Relaxed structures: PbSnS2

In PbSnS2, one Sn atom in 7 was replaced by Ga or Ge. All runs used one cell of 28 atoms, in which the atoms and the lattice relaxed.

PbSnS2 (R3m), relaxed in LDA (SIESTA):
{"group": "R3m", "cell": {"a": 4.004, "c": 21.428}, "sites": [["Pb", "3a", 0, 0, 0.0045], ["S", "3a", 0, 0, 0.5924], ["S", "3a", 0, 0, 0.7686], ["Sn", "3a", 0, 0, 0.1745]]}

Ga substituting for Sn in PbSnS2 (R3m), 1 in 7, relaxed in r2SCAN+rVV10 (our DFT code):
{"group": "R3", "cell": {"a": 10.544, "c": 22.29}, "sites": [["Ga", "3a", 0, 0, 0.2635], ["Pb", "3a", 0, 0, 0.4275], ["Pb", "9b", 0.0468, 0.8089, 0.0959], ["Pb", "9b", 0.1394, 0.4288, 0.4291], ["S", "3a", 0, 0, 0.6557], ["S", "3a", 0, 0, 0.8328], ["S", "9b", 0.046, 0.8222, 0.3191], ["S", "9b", 0.0507, 0.8107, 0.4995], ["S", "9b", 0.1457, 0.4272, 0.6551], ["S", "9b", 0.1485, 0.436, 0.8344], ["Sn", "9b", 0.0525, 0.8095, 0.9234], ["Sn", "9b", 0.1412, 0.4264, 0.257]]}

Ga substituting for Sn in PbSnS2 (R3m), 1 in 7, relaxed in rVV10 (our DFT code):
{"group": "R3", "cell": {"a": 10.78, "c": 22.385}, "sites": [["Ga", "3a", 0, 0, 0.4508], ["Pb", "3a", 0, 0, 0.288], ["Pb", "9b", 0.0448, 0.2378, 0.9533], ["Pb", "9b", 0.1425, 0.7138, 0.2863], ["S", "3a", 0, 0, 0.0576], ["S", "3a", 0, 0, 0.8812], ["S", "9b", 0.0464, 0.2329, 0.5472], ["S", "9b", 0.0512, 0.2395, 0.7245], ["S", "9b", 0.1437, 0.7169, 0.8815], ["S", "9b", 0.153, 0.713, 0.0593], ["Sn", "9b", 0.0486, 0.2406, 0.1243], ["Sn", "9b", 0.1426, 0.7184, 0.4577]]}

Ga substituting for Sn in PbSnS2 (R3m), 1 in 7, relaxed in LDA (SIESTA):
{"group": "R3", "cell": {"a": 10.487, "c": 21.37}, "sites": [["Ga", "3a", 0, 0, 0.5407], ["Pb", "3a", 0, 0, 0.7073], ["Pb", "9b", 0.0474, 0.8095, 0.3764], ["Pb", "9b", 0.1389, 0.4278, 0.71], ["S", "3a", 0, 0, 0.1222], ["S", "3a", 0, 0, 0.9475], ["S", "9b", 0.0454, 0.8224, 0.6083], ["S", "9b", 0.0498, 0.8106, 0.7893], ["S", "9b", 0.1446, 0.4277, 0.9461], ["S", "9b", 0.1511, 0.4395, 0.1251], ["Sn", "9b", 0.0515, 0.8091, 0.206], ["Sn", "9b", 0.1423, 0.426, 0.5395]]}

Ge substituting for Sn in PbSnS2 (R3m), 1 in 7, relaxed in r2SCAN+rVV10 (our DFT code):
{"group": "R3", "cell": {"a": 10.602, "c": 22.338}, "sites": [["Ge", "3a", 0, 0, 0.4506], ["Pb", "3a", 0, 0, 0.2855], ["Pb", "9b", 0.0468, 0.2378, 0.9517], ["Pb", "9b", 0.1425, 0.7149, 0.2846], ["S", "3a", 0, 0, 0.0598], ["S", "3a", 0, 0, 0.881], ["S", "9b", 0.0477, 0.2382, 0.5493], ["S", "9b", 0.0515, 0.2395, 0.7262], ["S", "9b", 0.1436, 0.7167, 0.8812], ["S", "9b", 0.1559, 0.7109, 0.0606], ["Sn", "9b", 0.0477, 0.2402, 0.1237], ["Sn", "9b", 0.1442, 0.7198, 0.4571]]}

Ge substituting for Sn in PbSnS2 (R3m), 1 in 7, relaxed in rVV10 (our DFT code):
{"group": "R3", "cell": {"a": 10.82, "c": 22.405}, "sites": [["Ge", "3a", 0, 0, 0.4516], ["Pb", "3a", 0, 0, 0.2868], ["Pb", "9b", 0.0464, 0.2379, 0.9531], ["Pb", "9b", 0.1431, 0.7148, 0.2858], ["S", "3a", 0, 0, 0.0577], ["S", "3a", 0, 0, 0.8813], ["S", "9b", 0.0476, 0.2376, 0.5486], ["S", "9b", 0.0509, 0.2395, 0.7244], ["S", "9b", 0.143, 0.716, 0.8813], ["S", "9b", 0.1549, 0.7113, 0.0597], ["Sn", "9b", 0.0478, 0.2399, 0.124], ["Sn", "9b", 0.144, 0.719, 0.4573]]}

Ge substituting for Sn in PbSnS2 (R3m), 1 in 7, relaxed in LDA (SIESTA):
{"group": "R3", "cell": {"a": 10.55, "c": 21.363}, "sites": [["Ge", "3a", 0, 0, 0.3149], ["Pb", "3a", 0, 0, 0.1481], ["Pb", "9b", 0.0455, 0.2386, 0.8135], ["Pb", "9b", 0.1432, 0.715, 0.1467], ["S", "3a", 0, 0, 0.7354], ["S", "3a", 0, 0, 0.9107], ["S", "9b", 0.0469, 0.2343, 0.401], ["S", "9b", 0.0498, 0.2391, 0.5779], ["S", "9b", 0.1432, 0.7157, 0.7348], ["S", "9b", 0.1537, 0.7115, 0.915], ["Sn", "9b", 0.0487, 0.2399, 0.9841], ["Sn", "9b", 0.1432, 0.7174, 0.3174]]}
